Relaxed structures: RuCu3Al5

In RuCu3Al5, every Al atom was replaced by Ti, Co, Ni or Ga. Each began in the structure of RuCu3Al5, and the atoms and the lattice relaxed within its symmetry.

RuCu3Ti5 (I-4m2), unstable to distortion according to a learned potential, relaxed in PBEsol (VASP):
{"group": "I-4m2", "cell": {"a": 4.125, "c": 17.231}, "sites": [["Cu", "2b", 0, 0, 0.5], ["Cu", "4e", 0, 0, 0.1672], ["Ru", "2d", 0, 0.5, 0.75], ["Ti", "2c", 0, 0.5, 0.25], ["Ti", "4f", 0, 0.5, 0.0773], ["Ti", "4f", 0, 0.5, 0.5973]]}

RuCu3Co5 (I-4m2), spin-polarized, unstable to distortion according to a learned potential, relaxed in PBEsol (VASP):
{"group": "I-4m2", "cell": {"a": 3.293, "c": 22.058}, "sites": [["Co", "2c", 0, 0.5, 0.25], ["Co", "4f", 0, 0.5, 0.0818], ["Co", "4f", 0, 0.5, 0.5815], ["Cu", "2b", 0, 0, 0.5], ["Cu", "4e", 0, 0, 0.1634], ["Ru", "2d", 0, 0.5, 0.75]]}

RuCu3Ni5 (I-4m2), spin-polarized, unstable to distortion according to a learned potential, relaxed in PBEsol (VASP):
{"group": "I-4m2", "cell": {"a": 3.374, "c": 20.801}, "sites": [["Cu", "2b", 0, 0, 0.5], ["Cu", "4e", 0, 0, 0.1624], ["Ni", "2c", 0, 0.5, 0.25], ["Ni", "4f", 0, 0.5, 0.0808], ["Ni", "4f", 0, 0.5, 0.5811], ["Ru", "2d", 0, 0.5, 0.75]]}

RuCu3Ga5 (I-4m2), relaxed in PBEsol (VASP):
{"group": "I-4m2", "cell": {"a": 3.906, "c": 18.122}, "sites": [["Cu", "2b", 0, 0, 0.5], ["Cu", "4e", 0, 0, 0.1656], ["Ga", "2c", 0, 0.5, 0.25], ["Ga", "4f", 0, 0.5, 0.0785], ["Ga", "4f", 0, 0.5, 0.591], ["Ru", "2d", 0, 0.5, 0.75]]}

RuCu3Ga5 (I-4m2), held on the lattice of RuCu3Al5, relaxed in r2SCAN (VASP):
{"group": "I-4m2", "cell": {"a": 3.969, "c": 17.627}, "sites": [["Cu", "2b", 0, 0, 0.5], ["Cu", "4e", 0, 0, 0.1654], ["Ga", "2c", 0, 0.5, 0.25], ["Ga", "4f", 0, 0.5, 0.0774], ["Ga", "4f", 0, 0.5, 0.5904], ["Ru", "2d", 0, 0.5, 0.75]]}

RuCu3Ga5 (I-4m2), held on the lattice of RuCu3Al5, relaxed in PBEsol (VASP):
{"group": "I-4m2", "cell": {"a": 3.963, "c": 17.613}, "sites": [["Cu", "2b", 0, 0, 0.5], ["Cu", "4e", 0, 0, 0.1657], ["Ga", "2c", 0, 0.5, 0.25], ["Ga", "4f", 0, 0.5, 0.0778], ["Ga", "4f", 0, 0.5, 0.5909], ["Ru", "2d", 0, 0.5, 0.75]]}
